Magnetic moments of Ni3SeO6 (P21/c)

The starting structure is that of Cd3TeO6 (P21/c), with Cd replaced by Ni, and Te replaced by Se.

Method
VASP relaxed the atoms and the lattice in PBE+U, with PBE PAW potentials (O, Ni_pv, Se), a 520 eV cutoff, Gaussian smearing of 0.05 eV, U = 6.2 eV on Ni d and 6×4×3 k-points along the computed cell's own vectors. r2SCAN was run once at that geometry, with no U, from the same starting spins. The spins are collinear and spin–orbit coupling is left out, so no moment has an orbital part. An atom's moment is the part within a sphere round it, so the atoms' moments needn't add up to the cell's. In a test, such moments on V to Ni lay typically 0.2 to 0.4 μB from measured ordered moments. In a test, a search of spin orders like the one below ended with antiparallel spins for three in four known antiferromagnets, and with parallel ones for seven in eight ferromagnets.

Computing times, on virtual CPUs of a shared Intel Xeon server
Method | k-points | Work | Runs | Total CPU time
PBE+U (VASP) | 6×4×3 | 1 cell of 20 atoms, relaxed | 12 | 8.3 h
r2SCAN (VASP) | 6×4×3 | 1 cell of 20 atoms, fixed geometry | 1 | 62 min
A total includes any relaxation, mostly from another method's geometry, and further runs for band edges, spin states, other properties or references, whose cells and meshes can differ.

The PBE+U formation energy is against the pure elements, each relaxed by the same method but with no U on Ni. It includes the fitted corrections of Wang et al. (2021) that the Materials Project uses: −0.687 eV for each O and −2.541 eV for each Ni. In a test on known compounds, such values lay typically 0.05 eV per atom from measured enthalpies, and over 0.18 in one case of ten. It doesn't show whether the crystal is stable against other compounds.

Results
Net spin moment of the 20-atom cell: PBE+U gives 4.00 μB, r2SCAN gives 3.99 μB
Formation energy: PBE+U gives −1.122 eV/atom
Volume: PBE+U gives 9.93 Å³ per atom

In PBE+U the state given has antiparallel spins that don't cancel, and a gap at the computed k-points. Its spins started with sizes of 3 μB on Ni. The crystal was first relaxed from a start with parallel spins, and two other patterns of signs were then tried at that geometry. The lower lay 3 meV per atom of Ni below the first state, so it was relaxed in its turn and is the one given. The first had parallel spins, with a net moment of 12.00 μB for this cell. So small a difference leaves the true order open. The relaxation kept the symmetry of the atoms and their starting spins. Any distortions of under 0.02 Å were then averaged out.

Structure
The crystal is monoclinic, P21/c (No. 14), with a = 5.044 Å, b = 5.216 Å, c = 9.007 Å, β = 123.1°. These and the sites are of the conventional cell, and the computed one has 20 atoms.

Element | Site | Position | Spin moment in PBE+U (μB) | Spin moment in r2SCAN (μB)
O | 4e | 0.2727, 0.7211, 0.0998 | 0.02 | 0.03
O | 4e | 0.3409, 0.1767, 0.0324 | 0.05 | 0.08
O | 4e | 0.0945, 0.0960, 0.2199 | 0.03 | 0.05
Ni | 4e | 0.2956, 0.4549, 0.2916 | 1.78 | 1.66
Ni | 2d | 1/2, 0, 1/2 | −1.78 | −1.65
Se | 2a | 0, 0, 0 | −0.01 | −0.02